Crystal record: Ni3HgIn (P63/mmc)

The starting structure is that of Pt3In2 (P63/mmc), with Pt replaced by Ni, and the In on one of its sites replaced by Hg.

VASP relaxed the atoms and the lattice in PBE, with PBE PAW potentials (Ni_pv, In_d, Hg), a 520 eV cutoff, Gaussian smearing of 0.1 eV and 6×6×2 k-points along the computed cell's own vectors. The spins are collinear and spin–orbit coupling is left out, so no moment has an orbital part. An atom's moment is the part within a sphere round it, so the atoms' moments needn't add up to the cell's.

Computing times, on virtual CPUs of a shared Intel Xeon server
Method | k-points | Work | Runs | Total CPU time
PBE (VASP) | 6×6×2 | 1 cell of 20 atoms, relaxed | 4 | 3.8 h
A total includes any relaxation, mostly from another method's geometry, and further runs for band edges, spin states, other properties or references, whose cells and meshes can differ.

The PBE formation energy is against the pure elements, each relaxed by the same method, and has no fitted corrections. In a test on known compounds, such values lay typically 0.05 eV per atom from measured enthalpies, and over 0.18 in one case of ten.

The crystal is hexagonal, P63/mmc (No. 194), with a = 5.285 Å, c = 12.760 Å. These and the sites are of the conventional cell, and the computed one has 20 atoms.

Element | Site | Position | Spin moment in PBE (μB)
Ni | 12k | 0.1652, 0.3303, 0.0800 | 0.00
In | 2b | 0, 0, 1/4 | 0.00
In | 2c | 1/3, 2/3, 1/4 | 0.00
Hg | 4f | 2/3, 1/3, 0.1019 | 0.00

Net spin moment of the 20-atom cell: PBE gives 0.00 μB
Formation energy: PBE gives 0.046 eV/atom
Volume: PBE gives 15.43 Å³ per atom

In PBE the state given has no atom with a moment of 0.1 μB or more, and no gap or one of under 0.1 eV. Its spins started with sizes of 1.5 μB on Ni. The crystal was first relaxed from a start with parallel spins, and two other patterns of signs were then tried at that geometry. Both ended with much the same moments as the first. An order that wasn't tried may lie lower. The relaxation kept the symmetry of the atoms and their starting spins. Any distortions of under 0.02 Å were then averaged out.

As the formation energy is positive, the crystal is unstable against its elements in this method.